Crystal record: Sr2Ge3Al (P-6m2)

This crystal was built from Sr2Ga3Al (P-6m2) by replacing Ga by Ge.

How was it computed?
Our DFT code relaxed the cell in r2SCAN, with our DFT code's soft PAW datasets, plane waves to 500 eV, Gaussian smearing of 0.1 eV. A copy was also relaxed with the hybrid HSE06 (our DFT code).

Computing times, on virtual CPUs of a shared AMD EPYC server
Method | k-points | One run
r2SCAN (our DFT code) | 9×9×4 | 49 s on 1 CPU
r2SCAN-L (VASP) | 9×9×4 | not given
r2SCAN+SOC (our DFT code) | 9×9×4 | 1.9 min on 1 CPU
HSE06 (our DFT code) | 7×7×3 | 76 s on 2 CPUs
HISS (our DFT code) | 7×7×3 | 76 s on 2 CPUs
One run is the wall time to compute the 6-atom cell from scratch, at fixed geometry with those k-points, plus any analysis of its bands, orbitals and charges, which differs between methods.

The plasma energy is the unscreened one, from the bands' slopes on the Fermi surface, which was sampled on a fine grid of its own, and not on the k-mesh. It is not the plasmon's energy, which is shifted by transitions between bands. Among metals that have been measured, Drude fits to optical data mostly come within 10% of such values for simple and noble metals. They are up to about 40% lower for transition metals and their compounds, and lower still for strongly correlated ones. The mean over directions is a root mean square, and can be far from the value in any one direction: here the values in the basal plane and along c differ by a factor of up to 1.7. The product ρλ of resistivity and mean free path follows from the Fermi surface alone, which was sampled on a fine grid of its own, and not on the k-mesh. It assumes one mean free path λ for all electrons, and gives neither ρ nor λ by itself. The smaller it is, the less resistivity a thin film's or wire's surfaces add. As a guide to real films it is rough: among metals that have been measured, fits to resistivity against thickness match it for some, and are larger for most, at times tenfold. The mean over directions is a harmonic one, and can be far from the value in any one direction: here the values in the basal plane and along c differ by a factor of up to 2.5. HSE06 tends to make a metal's bands too wide and its moments too large, so a GGA is often nearer to measurement.

Where are the atoms?
data_Sr2Ge3Al
_symmetry_space_group_name_H-M 'P-6m2'
_symmetry_Int_Tables_number 187
_cell_length_a 4.36
_cell_length_b 4.36
_cell_length_c 9.282
_cell_angle_alpha 90
_cell_angle_beta 90
_cell_angle_gamma 120
loop_
_atom_site_label
_atom_site_fract_x
_atom_site_fract_y
_atom_site_fract_z
Al1 0.6667 0.3333 0.5
Ge1 0.3333 0.6667 0
Ge2 0.3333 0.6667 0.5
Ge3 0.6667 0.3333 0
Sr1 0 0 0.239

What does the calculation predict?
Formation energy (eV/atom): r2SCAN gives −0.515, HSE06 gives −0.438
Volume per atom (Å³): r2SCAN gives 25.46, HSE06 gives 25.43
Drude plasma energy (mean over directions), in eV: r2SCAN gives 4.32
Resistivity times mean free path, ρλ (mean over directions), in 10⁻¹⁶ Ω m²: r2SCAN gives 19.6

It has no band gap in r2SCAN. It has none in HSE06 or HISS either.

What is known of its stability?
At 0 K, PBEsol in our DFT code finds an imaginary vibration in a supercell of 192 atoms, which may only come from too few k-points, though PBEsol in the program VASP finds no imaginary vibration at the zone centre.